Relaxed structures: SnGe3STeSe2

The S and Se atoms of SnGe3STeSe2 were arranged in different patterns on the sites that they share. All patterns used one cell of 16 atoms with 6 of these sites, and the atoms and the lattice relaxed.

SnGe3STeSe2 (Pm), Pm order with 62% unlike pairs, relaxed in PBEsol (GPAW):
{"group": "Pm", "cell": {"a": 4.095, "b": 7.99, "c": 5.742, "beta": 91.1}, "sites": [["Ge", "1b", 0.4922, 0.5, 0.4803], ["Ge", "2c", 0.9899, 0.2334, 0.0095], ["S", "1a", 0.5671, 0, 0.9947], ["Se", "2c", 0.0386, 0.261, 0.4723], ["Sn", "1a", 0.5114, 0, 0.5029], ["Te", "1b", 0.5402, 0.5, 0.9747]]}

SnGe3STeSe2 (Pm), Pm order with 46% unlike pairs, relaxed in PBEsol (GPAW):
{"group": "Pm", "cell": {"a": 4.096, "b": 5.728, "c": 7.99, "beta": 90.14}, "sites": [["Ge", "1a", 0.4635, 0, 0.4919], ["Ge", "1b", 0.0046, 0.5, 0.7603], ["Ge", "1b", 0.0065, 0.5, 0.2427], ["S", "1a", 0.0476, 0, 0.2594], ["Se", "1a", 0.0398, 0, 0.739], ["Se", "1b", 0.5605, 0.5, 0.9993], ["Sn", "1a", 0.4982, 0, 0.0091], ["Te", "1b", 0.5473, 0.5, 0.4982]]}
